Relaxed structures: Ge2Bi2Te5

In Ge2Bi2Te5, every Bi atom was replaced by Sc, Ga or Sb. Each began in the structure of Ge2Bi2Te5, and the atoms and the lattice relaxed within its symmetry.

Ge2Sc2Te5 (Cm), relaxed in optB88-vdW (CP2K):
{"group": "Cm", "cell": {"a": 13.349, "b": 6.002, "c": 9.47, "beta": 134.63}, "sites": [["Ge", "2a", 0.2789, 0, 0.1934], ["Ge", "2a", 0.4981, 0, 0.0213], ["Sc", "2a", 0.1076, 0, 0.4091], ["Sc", "2a", 0.4081, 0.5, 0.5909], ["Te", "2a", 0.1127, 0.5, 0.4097], ["Te", "2a", 0.1942, 0, 0.7833], ["Te", "2a", 0.3096, 0.5, 0.2054], ["Te", "2a", 0.397, 0, 0.5936], ["Te", "2a", 0.4938, 0.5, 0.9935]]}

Ge2Ga2Te5 (Cm), unstable to distortion according to a learned potential, relaxed in optB88-vdW (CP2K):
{"group": "Cm", "cell": {"a": 13.31, "b": 6.019, "c": 9.185, "beta": 133.28}, "sites": [["Ga", "2a", 0.1645, 0.5, 0.5499], ["Ga", "2a", 0.3118, 0, 0.4131], ["Ge", "2a", 0.0861, 0, 0.799], ["Ge", "2a", 0.4798, 0, 0.9787], ["Te", "2a", 0.0227, 0, 0.0302], ["Te", "2a", 0.1146, 0.5, 0.7988], ["Te", "2a", 0.2116, 0, 0.6044], ["Te", "2a", 0.3069, 0.5, 0.428], ["Te", "2a", 0.4019, 0, 0.198]]}

Ge2Sb2Te5 (Cm), relaxed in optB88-vdW (CP2K):
{"group": "Cm", "cell": {"a": 13.76, "b": 6.2, "c": 9.734, "beta": 133.6}, "sites": [["Ge", "2a", 0.0753, 0, 0.3544], ["Ge", "2a", 0.4855, 0, 0.9731], ["Sb", "2a", 0.1766, 0.5, 0.7869], ["Sb", "2a", 0.3112, 0, 0.1992], ["Te", "2a", 0.0085, 0, 0.0113], ["Te", "2a", 0.1114, 0.5, 0.4156], ["Te", "2a", 0.2146, 0, 0.8141], ["Te", "2a", 0.3133, 0.5, 0.2269], ["Te", "2a", 0.4035, 0, 0.6186]]}
